Relaxed structures: Mg3CdO4

In Mg3CdO4, every Mg atom was replaced by Ca, Cu or Sn. Each began in the structure of Mg3CdO4, and the atoms and the lattice relaxed within its symmetry.

Ca3CdO4 (R-3m), relaxed in PBEsol (VASP):
{"group": "R-3m", "cell": {"a": 3.379, "c": 65.171}, "sites": [["Ca", "6c", 0, 0, 0.0635], ["Ca", "6c", 0, 0, 0.1878], ["Ca", "6c", 0, 0, 0.3122], ["Cd", "6c", 0, 0, 0.4378], ["O", "3a", 0, 0, 0], ["O", "3b", 0, 0, 0.5], ["O", "6c", 0, 0, 0.1253], ["O", "6c", 0, 0, 0.2497], ["O", "6c", 0, 0, 0.3756]]}

Sn3CdO4 (R-3m), unstable to distortion according to a learned potential, relaxed in PBEsol (VASP):
{"group": "R-3m", "cell": {"a": 3.483, "c": 69.783}, "sites": [["Cd", "6c", 0, 0, 0.4382], ["O", "3a", 0, 0, 0], ["O", "3b", 0, 0, 0.5], ["O", "6c", 0, 0, 0.1232], ["O", "6c", 0, 0, 0.2473], ["O", "6c", 0, 0, 0.3757], ["Sn", "6c", 0, 0, 0.0649], ["Sn", "6c", 0, 0, 0.1884], ["Sn", "6c", 0, 0, 0.3117]]}
